Relaxed structures: ScAl2

One point defect at a time was put into ScAl2: Al vacancy; Al interstitial; H interstitial. The perfect cell has 72 atoms. Its lattice was held, and the atoms relaxed.

ScAl2 (Cmmm), relaxed in r2SCAN:
{"group": "Cmmm", "cell": {"a": 4.464, "b": 7.731, "c": 3.162}, "sites": [["Al", "4j", 0, 0.3335, 0.5], ["Sc", "2a", 0, 0, 0]]}

ScAl2 (Cmmm), relaxed in PBEsol:
{"group": "Cmmm", "cell": {"a": 4.453, "b": 7.713, "c": 3.13}, "sites": [["Al", "4j", 0, 0.3335, 0.5], ["Sc", "2a", 0, 0, 0]]}

A neutral Al vacancy in ScAl2 (Cmmm), 72-atom cell, relaxed in r2SCAN:
{"group": "Fmm2", "cell": {"a": 17.855, "b": 18.973, "c": 15.463}, "sites": [["Al", "4a", 0, 0, 0.2379], ["Al", "4a", 0, 0, 0.5835], ["Al", "4a", 0, 0, 0.7505], ["Al", "8c", 0, 0.1638, 0.2489], ["Al", "8c", 0, 0.1668, 0.75], ["Al", "8c", 0, 0.1678, 0.5832], ["Al", "8c", 0, 0.1723, 0.0833], ["Al", "8d", 0.1158, 0, 0.0061], ["Al", "8d", 0.1225, 0, 0.3317], ["Al", "8d", 0.1252, 0, 0.8365], ["Al", "8d", 0.1252, 0, 0.4998], ["Al", "8d", 0.2477, 0, 0.0817], ["Al", "8d", 0.25, 0, 0.75], ["Al", "16e", 0.1242, 0.1637, 0.0005], ["Al", "16e", 0.1249, 0.1664, 0.3331], ["Al", "16e", 0.1249, 0.1664, 0.8338], ["Al", "16e", 0.1252, 0.1661, 0.4998], ["Al", "16e", 0.2498, 0.167, 0.7502], ["Al", "16e", 0.2498, 0.1662, 0.0832], ["Sc", "8b", 0.25, 0.25, 0.4173], ["Sc", "8c", 0, 0.0831, 0.4174], ["Sc", "8c", 0, 0.0837, 0.9153], ["Sc", "8c", 0, 0.2494, 0.4156], ["Sc", "16e", 0.1249, 0.0833, 0.6669], ["Sc", "16e", 0.1257, 0.2496, 0.667], ["Sc", "16e", 0.1261, 0.0837, 0.1674], ["Sc", "16e", 0.2494, 0.0827, 0.416]]}

A neutral Al vacancy in ScAl2 (Cmmm), 72-atom cell, relaxed in PBEsol:
{"group": "Fmm2", "cell": {"a": 17.812, "b": 18.78, "c": 15.426}, "sites": [["Al", "4a", 0, 0, 0.2338], ["Al", "4a", 0, 0, 0.5834], ["Al", "4a", 0, 0, 0.7506], ["Al", "8c", 0, 0.1641, 0.249], ["Al", "8c", 0, 0.1671, 0.7499], ["Al", "8c", 0, 0.1675, 0.5831], ["Al", "8c", 0, 0.1701, 0.0833], ["Al", "8d", 0.1125, 0, 0.0083], ["Al", "8d", 0.1218, 0, 0.3311], ["Al", "8d", 0.1252, 0, 0.8375], ["Al", "8d", 0.1255, 0, 0.4997], ["Al", "8d", 0.2469, 0, 0.0812], ["Al", "8d", 0.2498, 0, 0.7501], ["Al", "16e", 0.1243, 0.1639, 0.0005], ["Al", "16e", 0.1248, 0.1665, 0.3331], ["Al", "16e", 0.1249, 0.1665, 0.8337], ["Al", "16e", 0.1251, 0.1661, 0.4998], ["Al", "16e", 0.2497, 0.1672, 0.7502], ["Al", "16e", 0.2499, 0.1663, 0.0832], ["Sc", "8b", 0.25, 0.25, 0.4174], ["Sc", "8c", 0, 0.0831, 0.4173], ["Sc", "8c", 0, 0.084, 0.9146], ["Sc", "8c", 0, 0.2495, 0.4161], ["Sc", "16e", 0.125, 0.0833, 0.667], ["Sc", "16e", 0.1253, 0.2496, "2/3"], ["Sc", "16e", 0.1267, 0.084, 0.1678], ["Sc", "16e", 0.2494, 0.0828, 0.4159]]}

A neutral Al interstitial in ScAl2 (Cmmm), 72-atom cell, relaxed in r2SCAN:
{"group": "Fmm2", "cell": {"a": 17.855, "b": 18.973, "c": 15.463}, "sites": [["Al", "4a", 0, 0, 0.0444], ["Al", "8b", 0.25, 0.25, 0.0445], ["Al", "8b", 0.25, 0.25, 0.2124], ["Al", "8c", 0, 0.0796, 0.5431], ["Al", "8c", 0, 0.0809, 0.2041], ["Al", "8c", 0, 0.0843, 0.7089], ["Al", "8c", 0, 0.1308, 0.0446], ["Al", "8c", 0, 0.2311, 0.5436], ["Al", "8c", 0, 0.2482, 0.2083], ["Al", "16e", 0.1198, 0.0811, 0.9648], ["Al", "16e", 0.1241, 0.2499, 0.4617], ["Al", "16e", 0.1242, 0.0841, 0.7959], ["Al", "16e", 0.1248, 0.2496, 0.295], ["Al", "16e", 0.125, 0.0837, 0.2942], ["Al", "16e", 0.1256, 0.0827, 0.4607], ["Al", "16e", 0.2484, 0.084, 0.7125], ["Al", "16e", 0.2493, 0.0835, 0.0446], ["Sc", "4a", 0, 0, 0.3747], ["Sc", "4a", 0, 0, 0.8662], ["Sc", "8c", 0, 0.1649, 0.3743], ["Sc", "8c", 0, 0.1691, 0.8707], ["Sc", "8d", 0.1259, 0, 0.6291], ["Sc", "8d", 0.1338, 0, 0.1339], ["Sc", "8d", 0.2486, 0, 0.878], ["Sc", "16e", 0.127, 0.1657, 0.629], ["Sc", "16e", 0.1307, 0.1684, 0.1312], ["Sc", "16e", 0.249, 0.1665, 0.8788]]}

A neutral Al interstitial in ScAl2 (Cmmm), 72-atom cell, relaxed in PBEsol:
{"group": "Fmm2", "cell": {"a": 17.812, "b": 18.78, "c": 15.426}, "sites": [["Al", "4a", 0, 0, 0.0446], ["Al", "8b", 0.25, 0.25, 0.0446], ["Al", "8b", 0.25, 0.25, 0.2125], ["Al", "8c", 0, 0.0784, 0.543], ["Al", "8c", 0, 0.0811, 0.2039], ["Al", "8c", 0, 0.0843, 0.7089], ["Al", "8c", 0, 0.1328, 0.0445], ["Al", "8c", 0, 0.2285, 0.5435], ["Al", "8c", 0, 0.2479, 0.2079], ["Al", "16e", 0.1197, 0.0813, 0.9649], ["Al", "16e", 0.1239, 0.2497, 0.9619], ["Al", "16e", 0.1241, 0.084, 0.796], ["Al", "16e", 0.1247, 0.2496, 0.295], ["Al", "16e", 0.125, 0.0836, 0.2941], ["Al", "16e", 0.1257, 0.0828, 0.4607], ["Al", "16e", 0.2484, 0.0839, 0.7126], ["Al", "16e", 0.2493, 0.0835, 0.0445], ["Sc", "4a", 0, 0, 0.3743], ["Sc", "4a", 0, 0, 0.8665], ["Sc", "8c", 0, 0.1648, 0.3738], ["Sc", "8c", 0, 0.169, 0.8702], ["Sc", "8d", 0.1261, 0, 0.6291], ["Sc", "8d", 0.1339, 0, 0.1338], ["Sc", "8d", 0.2484, 0, 0.8782], ["Sc", "16e", 0.1273, 0.1656, 0.6292], ["Sc", "16e", 0.1311, 0.1683, 0.1315], ["Sc", "16e", 0.2491, 0.1665, 0.8788]]}

A neutral H interstitial in ScAl2 (Cmmm), 72-atom cell, relaxed in r2SCAN:
73
Lattice="-8.9275 -7.7314 0 8.9275 -7.7314 0 0 7.7314 9.4867" pbc="T T T"
Al -2.236 -9.013 1.545
Al 2.236 -9.031 1.549
Al 0.004 -12.889 1.578
Al -4.462 -10.299 1.555
Al 0.006 -10.313 1.551
Al 4.469 -10.309 1.565
Al -2.228 -6.443 1.569
Al 2.237 -6.446 1.565
Al 6.697 -6.446 1.581
Al 0.004 -5.151 1.58
Al 4.466 -5.148 1.574
Al -0.002 -2.579 1.561
Al -2.227 -1.286 1.566
Al 2.228 -1.283 1.569
Al -4.436 -5.137 1.7
Al -6.688 -6.441 1.818
Sc -0.003 -7.742 3.142
Sc 4.47 -7.741 3.148
Sc 6.706 -3.855 3.145
Sc 2.236 -3.848 3.146
Sc -4.442 -7.746 3.169
Sc -2.213 -3.852 3.164
Sc -6.696 -3.84 3.169
Sc -0.014 -0.014 3.164
Al 0.004 -10.309 4.733
Al -2.227 -9.017 4.734
Al 2.235 -9.014 4.735
Al -2.226 -6.441 4.745
Al 2.235 -6.442 4.693
Al 0.006 -5.154 4.729
Al 4.47 -5.149 4.722
Al -4.458 -2.576 4.741
Al 0.004 -2.578 4.741
Al 4.47 -2.576 4.732
Al -2.227 -1.286 4.739
Al 2.235 -1.282 4.738
Al -2.226 1.29 4.729
Al 0.006 2.578 4.745
Al -4.457 -5.15 4.751
Al 2.235 1.289 4.781
Sc -0.014 -7.745 6.31
Sc -2.222 -3.855 6.329
Sc 6.714 -3.852 6.31
Sc -6.692 -3.848 6.327
Sc 2.232 -3.84 6.305
Sc -4.442 -0.014 6.305
Sc -0.003 -0.011 6.331
Sc 4.47 -0.01 6.326
Al 2.239 -6.441 7.656
Al 4.492 -5.137 7.773
Al -2.231 -6.446 7.893
Al 0.004 -5.158 7.895
Al -4.461 -5.148 7.899
Al -4.462 -2.568 7.919
Al 0.006 -2.581 7.922
Al 4.469 -2.578 7.909
Al -6.7 -1.283 7.905
Al -2.236 -1.281 7.929
Al 2.236 -1.299 7.925
Al 6.701 -1.286 7.907
Al -2.228 1.289 7.905
Al 2.237 1.285 7.909
Al 0.004 2.58 7.894
Al -0.002 5.152 7.912
Sc 0.012 -7.717 9.48
Sc 2.275 -3.997 9.48
Sc -2.23 -3.885 9.48
Sc 0.006 0.02 9.48
Sc 4.47 0.012 9.48
Sc -4.553 0.104 9.48
H -6.259 1.541 9.48
Sc -2.254 3.846 9.48
Sc 2.232 3.852 9.48

A neutral H interstitial in ScAl2 (Cmmm), 72-atom cell, relaxed in PBEsol:
73
Lattice="-8.906 -7.7128 0 8.906 -7.7128 0 0 7.7128 9.39" pbc="T T T"
Al 0.005 -12.861 1.549
Al -4.454 -10.275 1.542
Al 0.005 -10.29 1.537
Al 4.456 -10.287 1.547
Al -2.231 -8.992 1.532
Al 2.229 -9.009 1.537
Al 2.229 -6.432 1.55
Al -0.004 -2.574 1.548
Al 2.22 -1.278 1.539
Al -2.226 -6.427 1.552
Al 6.679 -6.431 1.566
Al 0.001 -5.14 1.564
Al 4.454 -5.137 1.557
Al -2.225 -1.285 1.552
Al -4.43 -5.128 1.69
Al -6.679 -6.429 1.789
Sc -4.437 -7.727 3.137
Sc -0.006 -7.725 3.11
Sc 4.458 -7.725 3.116
Sc -6.682 -3.836 3.137
Sc -2.209 -3.843 3.134
Sc 2.227 -3.837 3.113
Sc 6.69 -3.847 3.112
Sc -0.016 -0.016 3.133
Al 2.228 -6.428 4.64
Al 0.002 -10.286 4.684
Al -2.224 -8.996 4.685
Al 2.227 -8.994 4.685
Al -2.223 -6.427 4.696
Al -4.449 -5.138 4.708
Al 0.004 -5.143 4.68
Al 4.457 -5.138 4.669
Al -4.449 -2.571 4.694
Al 0.002 -2.573 4.693
Al 4.457 -2.571 4.683
Al -2.224 -1.283 4.692
Al 2.227 -1.281 4.692
Al -2.223 1.286 4.68
Al 2.228 1.284 4.737
Al 0.004 2.57 4.697
Sc -0.016 -7.728 6.244
Sc 2.224 -3.836 6.24
Sc 6.697 -3.843 6.243
Sc -4.437 -0.014 6.24
Sc -6.679 -3.837 6.264
Sc -2.216 -3.847 6.265
Sc -0.006 -0.012 6.267
Sc 4.458 -0.012 6.261
Al 2.227 -6.429 7.588
Al 4.476 -5.128 7.686
Al -2.227 -6.431 7.811
Al -4.452 -5.137 7.82
Al 0.005 -5.148 7.828
Al -4.454 -2.562 7.835
Al 0.005 -2.577 7.84
Al 4.456 -2.574 7.83
Al -6.686 -1.278 7.838
Al -2.231 -1.28 7.845
Al 2.229 -1.297 7.84
Al 6.681 -1.285 7.825
Al -2.226 1.285 7.825
Al 2.229 1.281 7.827
Al 0.001 2.573 7.813
Al -0.004 5.139 7.829
Sc 0.001 -7.704 9.383
Sc 2.271 -3.979 9.383
Sc -2.229 -3.874 9.383
Sc 0.004 0.018 9.383
Sc 4.456 0.011 9.383
Sc -4.533 0.1 9.383
H -6.075 1.634 9.383
Sc -2.252 3.835 9.383
Sc 2.225 3.839 9.383
